Relaxed structures: SnPb3Te4

In SnPb3Te4, one Sn atom in 4 was replaced by Li or Bi. All runs used one cell of 32 atoms, in which the atoms and the lattice relaxed.

Li substituting for Sn in SnPb3Te4 (R3m), 1 in 4, relaxed in PBEsol (GPAW):
{"group": "R3m", "cell": {"a": 18.016, "c": 11.032}, "sites": [["Li", "3a", 0, 0, 0.4914], ["Pb", "9b", 0.0829, 0.1658, 0.1579], ["Pb", "9b", 0.1658, 0.0829, 0.8212], ["Pb", "18c", 0.0001, 0.2488, 0.4897], ["Sn", "9b", 0.1667, 0.3334, 0.8232], ["Te", "3a", 0, 0, 0.9893], ["Te", "9b", 0, 0.5, 0.9893], ["Te", "9b", 0.083, 0.1661, 0.6554], ["Te", "9b", 0.1664, 0.0832, 0.3229], ["Te", "18c", 0, 0.25, 0.9892]]}

Bi substituting for Sn in SnPb3Te4 (R3m), 1 in 4, relaxed in PBEsol (GPAW):
{"group": "R3m", "cell": {"a": 18.102, "c": 11.086}, "sites": [["Bi", "3a", 0, 0, 0.9894], ["Pb", "9b", 0.0836, 0.1671, 0.6554], ["Pb", "9b", 0.167, 0.0835, 0.3236], ["Pb", "18c", 0, 0.2507, 0.9894], ["Sn", "9b", 0.1667, 0.3334, 0.3231], ["Te", "3a", 0, 0, 0.4895], ["Te", "9b", 0, 0.5, 0.4895], ["Te", "9b", 0.0837, 0.1674, 0.1568], ["Te", "9b", 0.1673, 0.0836, 0.8222], ["Te", "18c", 0, 0.25, 0.4894]]}
